Relaxed structures: In3AlPAs3

In In3AlPAs3, one Al atom in 4 was replaced by Ga or Hg. All runs used one cell of 32 atoms, in which the atoms and the lattice relaxed.

In3AlPAs3 (Pmm2), relaxed in SG4 (VASP):
{"group": "Pmm2", "cell": {"a": 4.177, "b": 4.195, "c": 11.825}, "sites": [["Al", "1c", 0.5, 0, 0.6185], ["As", "1a", 0, 0, 0.9949], ["As", "1d", 0.5, 0.5, 0.2592], ["As", "1d", 0.5, 0.5, 0.7296], ["In", "1b", 0, 0.5, 0.3917], ["In", "1b", 0, 0.5, 0.863], ["In", "1c", 0.5, 0, 0.1275], ["P", "1a", 0, 0, 0.5157]]}

Ga substituting for Al in In3AlPAs3 (Pmm2), 1 in 4, relaxed in r2SCAN (VASP):
{"group": "Fmm2", "cell": {"a": 8.413, "b": 16.762, "c": 23.827}, "sites": [["Al", "4a", 0, 0, 0.5657], ["Al", "8c", 0, 0.2499, 0.0655], ["As", "8b", 0.25, 0.25, 0.01], ["As", "8b", 0.25, 0.25, 0.2456], ["As", "8c", 0, 0.125, 0.3775], ["As", "8c", 0, 0.1251, 0.8775], ["As", "8d", 0.2493, 0, 0.5096], ["As", "8d", 0.2499, 0, 0.7457], ["Ga", "4a", 0, 0, 0.0651], ["In", "4a", 0, 0, 0.3114], ["In", "4a", 0, 0, 0.8114], ["In", "8c", 0, 0.25, 0.3113], ["In", "16e", 0.2499, 0.1252, 0.9432], ["In", "16e", 0.25, 0.1249, 0.6796], ["P", "8c", 0, 0.1251, 0.6173], ["P", "8c", 0, 0.1251, 0.1175]]}

Ga substituting for Al in In3AlPAs3 (Pmm2), 1 in 4, relaxed in PBEsol (VASP):
{"group": "Fmm2", "cell": {"a": 8.398, "b": 16.729, "c": 23.726}, "sites": [["Al", "4a", 0, 0, 0.4341], ["Al", "8c", 0, 0.2497, 0.9343], ["As", "8b", 0.25, 0.25, 0.2545], ["As", "8b", 0.25, 0.25, 0.4901], ["As", "8c", 0, 0.125, 0.6226], ["As", "8c", 0, 0.1251, 0.1226], ["As", "8d", 0.2498, 0, 0.4905], ["As", "8d", 0.2499, 0, 0.2543], ["Ga", "4a", 0, 0, 0.9347], ["In", "4a", 0, 0, 0.1886], ["In", "4a", 0, 0, 0.6887], ["In", "8c", 0, 0.25, 0.6888], ["In", "16e", 0.2499, 0.1252, 0.0568], ["In", "16e", 0.25, 0.1249, 0.3205], ["P", "8c", 0, 0.1246, 0.8823], ["P", "8c", 0, 0.1251, 0.3825]]}

Ga substituting for Al in In3AlPAs3 (Pmm2), 1 in 4, relaxed in SG4 (VASP):
{"group": "Fmm2", "cell": {"a": 8.386, "b": 16.7, "c": 23.679}, "sites": [["Al", "4a", 0, 0, 0.434], ["Al", "8c", 0, 0.2497, 0.9342], ["As", "8b", 0.25, 0.25, 0.2546], ["As", "8b", 0.25, 0.25, 0.4898], ["As", "8c", 0, 0.125, 0.6225], ["As", "8c", 0, 0.1251, 0.1224], ["As", "8d", 0.2497, 0, 0.4902], ["As", "8d", 0.2498, 0, 0.2545], ["Ga", "4a", 0, 0, 0.9346], ["In", "4a", 0, 0, 0.1886], ["In", "4a", 0, 0, 0.6888], ["In", "8c", 0, 0.25, 0.6888], ["In", "16e", 0.25, 0.1249, 0.3207], ["In", "16e", 0.25, 0.1252, 0.5566], ["P", "8c", 0, 0.1247, 0.8826], ["P", "8c", 0, 0.1251, 0.3828]]}

Hg substituting for Al in In3AlPAs3 (Pmm2), 1 in 4, relaxed in r2SCAN (VASP):
{"group": "Fmm2", "cell": {"a": 8.414, "b": 16.898, "c": 23.931}, "sites": [["Al", "4a", 0, 0, 0.5656], ["Al", "8c", 0, 0.2465, 0.5659], ["As", "8b", 0.25, 0.25, 0.0094], ["As", "8b", 0.25, 0.25, 0.2468], ["As", "8c", 0, 0.1244, 0.8771], ["As", "8c", 0, 0.1255, 0.3761], ["As", "8d", 0.2381, 0, 0.5062], ["As", "8d", 0.2493, 0, 0.2445], ["Hg", "4a", 0, 0, 0.0695], ["In", "4a", 0, 0, 0.311], ["In", "4a", 0, 0, 0.8107], ["In", "8c", 0, 0.2495, 0.8119], ["In", "16e", 0.2486, 0.1253, 0.443], ["In", "16e", 0.2498, 0.1267, 0.1801], ["P", "8c", 0, 0.1231, 0.6176], ["P", "8c", 0, 0.1347, 0.1199]]}

Hg substituting for Al in In3AlPAs3 (Pmm2), 1 in 4, relaxed in PBEsol (VASP):
{"group": "Fmm2", "cell": {"a": 8.388, "b": 16.854, "c": 23.855}, "sites": [["Al", "4a", 0, 0, 0.5656], ["Al", "8c", 0, 0.2468, 0.5662], ["As", "8b", 0.25, 0.25, 0.0093], ["As", "8b", 0.25, 0.25, 0.2467], ["As", "8c", 0, 0.1244, 0.8771], ["As", "8c", 0, 0.1255, 0.376], ["As", "8d", 0.2399, 0, 0.5063], ["As", "8d", 0.2495, 0, 0.2445], ["Hg", "4a", 0, 0, 0.0692], ["In", "4a", 0, 0, 0.3109], ["In", "4a", 0, 0, 0.8107], ["In", "8c", 0, 0.2494, 0.8118], ["In", "16e", 0.2483, 0.1253, 0.443], ["In", "16e", 0.2496, 0.1266, 0.1801], ["P", "8c", 0, 0.1232, 0.6179], ["P", "8c", 0, 0.1334, 0.1197]]}

Hg substituting for Al in In3AlPAs3 (Pmm2), 1 in 4, relaxed in SG4 (VASP):
{"group": "Fmm2", "cell": {"a": 8.372, "b": 16.825, "c": 23.809}, "sites": [["Al", "4a", 0, 0, 0.5657], ["Al", "8c", 0, 0.2466, 0.5663], ["As", "8b", 0.25, 0.25, 0.0095], ["As", "8b", 0.25, 0.25, 0.2467], ["As", "8c", 0, 0.1243, 0.8772], ["As", "8c", 0, 0.1254, 0.376], ["As", "8d", 0.24, 0, 0.5066], ["As", "8d", 0.2495, 0, 0.2442], ["Hg", "4a", 0, 0, 0.0696], ["In", "4a", 0, 0, 0.3108], ["In", "4a", 0, 0, 0.8106], ["In", "8c", 0, 0.2494, 0.8119], ["In", "16e", 0.2482, 0.1253, 0.4432], ["In", "16e", 0.2497, 0.1267, 0.1798], ["P", "8c", 0, 0.1231, 0.6177], ["P", "8c", 0, 0.1337, 0.1196]]}
